Crystal record: CrRuIr2 (P4/mmm)

This crystal was derived from NbRuIr2 (P4/mmm) by replacing Nb by Cr.

How was it computed?
We optimised the atoms and lattice with plane-wave r2SCAN in VASP, keeping the symmetry. For comparison we relaxed it with PBEsol (VASP) and the machine-learned potential MACE-MPA-0.

Computing times, on virtual CPUs of a shared Intel Xeon server
Method | k-points | One run
r2SCAN (VASP) | 10×10×10 | 5.1 min on 1 CPU
PBEsol (VASP) | 10×10×10 | 3.2 min on 1 CPU
r2SCAN+SOC (VASP) | 10×10×10 | 4.4 min on 6 CPUs
SCAN (VASP) | 10×10×10 | 3.4 min on 2 CPUs
MACE-MPA-0 | n/a | under 1 s on 1 CPU
One run is the wall time to compute the 4-atom cell from scratch, at fixed geometry with those k-points, plus any analysis of its bands, orbitals and charges, which differs between methods.

r2SCAN tends to overstate a metal's moments. Bulk CrRuIr2 was computed with parallel spins. At its relaxed geometry under PBEsol, the lower of two antiparallel starts ends about 60 meV per magnetic atom higher, and no other order was tried. That test may not hold for r2SCAN, which finds much larger moments.

What does the calculation predict?
Property | r2SCAN | PBEsol | MACE-MPA-0
Formation energy (eV/atom) | n/a | −0.144 | −0.149
Spin moment per atom (μB) | n/a | 0.20 | n/a
Volume per atom (Å³) | n/a | 13.29 | 13.89
Bulk modulus (GPa) | n/a | 339 | 318

The hybrid HSE06 in the program VASP has no result, as it failed a test of convergence. RPA@PBEsol in the program VASP has no result, as its orbitals don't keep the cell's spin state.

What is known of its stability?
At 0 K, PBEsol finds no imaginary vibration at the zone centre.

Where are the atoms?
data_CrRuIr2
_symmetry_space_group_name_H-M 'P4/mmm'
_symmetry_Int_Tables_number 123
_cell_length_a 3.813
_cell_length_b 3.813
_cell_length_c 3.787
_cell_angle_alpha 90
_cell_angle_beta 90
_cell_angle_gamma 90
loop_
_atom_site_label
_atom_site_fract_x
_atom_site_fract_y
_atom_site_fract_z
Cr1 0 0 0
Ru1 0.5 0.5 0
Ir1 0 0.5 0.5